Relaxed structures: Ga5Al2As2Sb5

One point defect at a time was put into Ga5Al2As2Sb5: Al vacancy (next to 4 Sb); Ga vacancy (site 2 of 5); As-on-Sb antisite (site 2 of 5). The perfect cell has 28 atoms. Its lattice was held, and the atoms relaxed.

Ga5Al2As2Sb5 (P1), relaxed in r2SCAN:
28
Lattice="-1.184 -4.2602 5.8711 1.184 -4.2602 -5.8711 15.2165 -2.1301 0.0243" pbc="T T T"
Ga 1.302 -4.26 -5.721
Sb 4.915 -6.39 -3.59
Sb 9.242 -6.39 -2.714
Ga 2.527 -6.39 -2.417
Ga 2.527 -2.13 -2.417
Sb 13.576 -6.39 -1.824
Ga 6.792 -6.391 -1.73
As 2.293 -4.26 -1.047
Ga 11.115 -6.391 -0.852
Sb 6.464 -8.52 -0.229
Sb 6.464 -4.26 -0.229
Ga 0.118 -4.26 0.15
Ga 3.994 -8.52 0.744
Sb 10.83 -8.521 0.658
Ga 3.994 -4.26 0.744
Sb 10.83 -4.26 0.658
As -0.199 -6.39 1.502
As -0.199 -2.13 1.502
Al 8.358 -8.52 1.645
Al 8.358 -4.26 1.645
Sb 3.731 -6.39 2.281
Al 12.753 -8.52 2.513
Al 12.753 -4.26 2.513
Sb 8.058 -6.39 3.157
Sb 12.392 -6.39 4.047
Ga 5.608 -6.391 4.141
As 1.109 -4.26 4.824
Ga 9.931 -6.391 5.019

Ga5Al2As2Sb5 (P1), relaxed in PBEsol:
28
Lattice="-1.1796 -4.2487 5.8502 1.1796 -4.2487 -5.8502 15.1727 -2.1244 0.0266" pbc="T T T"
Ga 1.3 -4.249 -5.697
Sb 4.898 -6.373 -3.577
Sb 9.214 -6.373 -2.701
Ga 2.517 -6.373 -2.405
Ga 2.517 -2.124 -2.405
Sb 13.539 -6.373 -1.812
Ga 6.77 -6.374 -1.723
As 2.286 -4.248 -1.048
Ga 11.084 -6.374 -0.848
Sb 6.441 -8.498 -0.228
Sb 6.441 -4.249 -0.228
Ga 0.12 -4.249 0.153
Ga 3.979 -8.497 0.742
Sb 10.8 -8.498 0.657
Ga 3.979 -4.249 0.742
Sb 10.8 -4.249 0.657
As -0.193 -6.373 1.492
As -0.193 -2.124 1.492
Al 8.333 -8.497 1.638
Al 8.333 -4.249 1.638
Sb 3.719 -6.373 2.273
Al 12.719 -8.497 2.507
Al 12.719 -4.249 2.507
Sb 8.035 -6.373 3.149
Sb 12.36 -6.373 4.038
Ga 5.591 -6.374 4.127
As 1.106 -4.248 4.802
Ga 9.905 -6.374 5.002

A neutral Al vacancy (next to 4 Sb) in Ga5Al2As2Sb5 (P1), 28-atom cell, relaxed in r2SCAN:
27
Lattice="-1.184 -4.2602 5.8711 1.184 -4.2602 -5.8711 15.2165 -2.1301 0.0243" pbc="T T T"
Ga 1.276 -4.251 -5.729
Al 9.532 -4.256 -4.172
Sb 4.949 -6.421 -3.581
Sb 9.314 -6.607 -2.874
Ga 2.512 -6.397 -2.427
Ga 2.549 -2.141 -2.41
Sb 13.53 -6.361 -1.791
Ga 6.886 -6.409 -1.743
Ga 6.891 -2.218 -1.693
As 2.344 -4.273 -1.02
Ga 11.009 -6.302 -0.838
Sb 6.491 -8.556 -0.24
Sb 6.78 -4.334 -0.031
Ga 0.127 -4.255 0.159
Sb 10.811 -8.488 0.647
Ga 4.013 -8.535 0.741
Ga 4.168 -4.295 0.707
Sb 10.47 -4.183 0.733
As -0.196 -6.386 1.515
As -0.262 -2.119 1.506
Sb 3.786 -6.413 2.324
Al 12.735 -8.502 2.513
Al 12.612 -4.226 2.451
Sb 8.061 -6.171 2.987
Sb 12.33 -6.365 4.049
As 1.105 -4.266 4.828
Ga 9.827 -6.374 4.976

A neutral Al vacancy (next to 4 Sb) in Ga5Al2As2Sb5 (P1), 28-atom cell, relaxed in PBEsol:
27
Lattice="-1.1796 -4.2487 5.8502 1.1796 -4.2487 -5.8502 15.1727 -2.1244 0.0266" pbc="T T T"
Ga 1.267 -4.245 -5.708
Al 9.493 -4.248 -4.123
Sb 4.944 -6.391 -3.556
Sb 9.272 -6.67 -2.917
Ga 2.497 -6.375 -2.418
Ga 2.549 -2.131 -2.398
Sb 13.479 -6.357 -1.782
Ga 6.884 -6.351 -1.717
Ga 6.907 -2.186 -1.692
As 2.361 -4.256 -1.008
Ga 10.951 -6.311 -0.858
Sb 6.483 -8.51 -0.233
Sb 6.851 -4.279 0.016
Ga 0.135 -4.246 0.158
Sb 10.763 -8.485 0.646
Ga 4.005 -8.503 0.741
Ga 4.2 -4.27 0.716
Sb 10.336 -4.217 0.733
As -0.189 -6.373 1.507
As -0.28 -2.118 1.499
Sb 3.794 -6.385 2.322
Al 12.532 -4.227 2.426
Al 12.695 -8.489 2.503
Sb 8.069 -6.077 2.932
Sb 12.274 -6.358 4.042
As 1.102 -4.252 4.809
Ga 9.774 -6.395 4.969

A neutral Ga vacancy (site 2 of 5) in Ga5Al2As2Sb5 (P1), 28-atom cell, relaxed in r2SCAN:
27
Lattice="-1.184 -4.2602 5.8711 1.184 -4.2602 -5.8711 15.2165 -2.1301 0.0243" pbc="T T T"
Ga 1.44 -4.27 -5.8
Sb 4.91 -6.393 -3.625
Sb 9.253 -6.392 -2.698
Ga 2.564 -6.382 -2.342
Sb 13.662 -6.389 -1.859
Ga 6.764 -6.393 -1.751
Ga 6.455 -2.135 -1.652
As 2.422 -4.196 -1.179
Ga 11.186 -6.391 -0.885
Sb 6.389 -8.456 -0.143
Sb 6.36 -4.333 -0.148
Ga 0.276 -4.251 0.072
Sb 10.944 -8.512 0.692
Sb 10.836 -4.274 0.664
Ga 3.857 -8.417 0.797
Ga 3.841 -4.366 0.791
As 0.139 -6.388 1.447
As -0.096 -2.132 1.46
Al 8.403 -8.497 1.662
Al 8.339 -4.288 1.658
Al 13.028 -8.511 2.505
Sb 3.062 -6.386 2.459
Al 12.846 -4.265 2.455
Sb 7.863 -6.394 3.222
Sb 12.419 -6.389 4.021
As 1.232 -4.304 4.702
Ga 9.905 -6.391 4.986

A neutral Ga vacancy (site 2 of 5) in Ga5Al2As2Sb5 (P1), 28-atom cell, relaxed in PBEsol:
27
Lattice="-1.1796 -4.2487 5.8502 1.1796 -4.2487 -5.8502 15.1727 -2.1244 0.0266" pbc="T T T"
Ga 1.453 -4.265 -5.793
Sb 4.903 -6.375 -3.625
Sb 9.228 -6.375 -2.687
Ga 2.569 -6.365 -2.333
Sb 13.632 -6.374 -1.854
Ga 6.745 -6.377 -1.745
Ga 6.404 -2.129 -1.634
As 2.44 -4.16 -1.205
Ga 11.16 -6.376 -0.884
Sb 6.354 -8.424 -0.128
Sb 6.323 -4.331 -0.136
Ga 0.296 -4.236 0.06
Sb 10.925 -8.488 0.695
Sb 10.808 -4.265 0.662
Ga 3.827 -8.362 0.816
Ga 3.81 -4.384 0.806
As 0.169 -6.373 1.435
As -0.07 -2.128 1.444
Al 8.385 -8.468 1.657
Al 8.314 -4.282 1.653
Al 12.824 -4.255 2.439
Al 13.01 -8.485 2.496
Sb 2.953 -6.365 2.506
Sb 7.814 -6.378 3.224
Sb 12.385 -6.37 4.01
As 1.256 -4.316 4.656
Ga 9.869 -6.373 4.965

A neutral As-on-Sb antisite (site 2 of 5) in Ga5Al2As2Sb5 (P1), 28-atom cell, relaxed in r2SCAN:
28
Lattice="-1.184 -4.2602 5.8711 1.184 -4.2602 -5.8711 15.2165 -2.1301 0.0243" pbc="T T T"
Ga 1.302 -4.26 -5.729
Sb 4.953 -6.387 -3.579
Sb 9.207 -6.397 -2.72
Ga 2.539 -6.395 -2.429
Ga 2.554 -2.125 -2.424
Sb 13.593 -6.39 -1.825
Ga 6.779 -6.295 -1.647
Ga 6.778 -2.226 -1.646
As 2.371 -4.26 -1.031
Ga 11.11 -6.394 -0.867
Sb 6.465 -8.521 -0.224
As 6.466 -4.26 -0.231
Ga 0.163 -4.261 0.146
Sb 10.745 -4.26 0.642
Sb 10.826 -8.521 0.655
Ga 4.145 -4.261 0.736
Ga 4 -8.52 0.751
As -0.185 -6.39 1.501
As -0.214 -2.13 1.498
Al 8.206 -4.26 1.565
Al 8.352 -8.52 1.654
Sb 3.776 -6.393 2.293
Al 12.76 -8.519 2.505
Al 12.712 -4.261 2.49
Sb 8.014 -6.383 3.148
Sb 12.379 -6.39 4.041
As 1.117 -4.26 4.823
Ga 9.908 -6.387 5.001

A neutral As-on-Sb antisite (site 2 of 5) in Ga5Al2As2Sb5 (P1), 28-atom cell, relaxed in PBEsol:
28
Lattice="-1.1796 -4.2487 5.8502 1.1796 -4.2487 -5.8502 15.1727 -2.1244 0.0266" pbc="T T T"
Ga 1.3 -4.249 -5.704
Sb 4.935 -6.371 -3.566
Sb 9.18 -6.381 -2.706
Ga 2.528 -6.377 -2.416
Ga 2.545 -2.12 -2.411
Sb 13.558 -6.374 -1.812
Ga 6.757 -6.278 -1.641
Ga 6.756 -2.221 -1.64
As 2.365 -4.248 -1.03
Ga 11.082 -6.377 -0.865
Sb 6.443 -8.498 -0.224
As 6.442 -4.249 -0.231
Ga 0.167 -4.249 0.151
Sb 10.711 -4.249 0.642
Ga 3.985 -8.497 0.75
Sb 10.797 -8.498 0.655
Ga 4.13 -4.249 0.735
As -0.177 -6.373 1.493
As -0.209 -2.124 1.49
Al 8.328 -8.498 1.646
Al 8.18 -4.249 1.557
Sb 3.763 -6.374 2.285
Al 12.726 -8.496 2.499
Al 12.676 -4.25 2.481
Sb 7.991 -6.365 3.14
Sb 12.348 -6.373 4.032
As 1.113 -4.249 4.802
Ga 9.883 -6.37 4.982
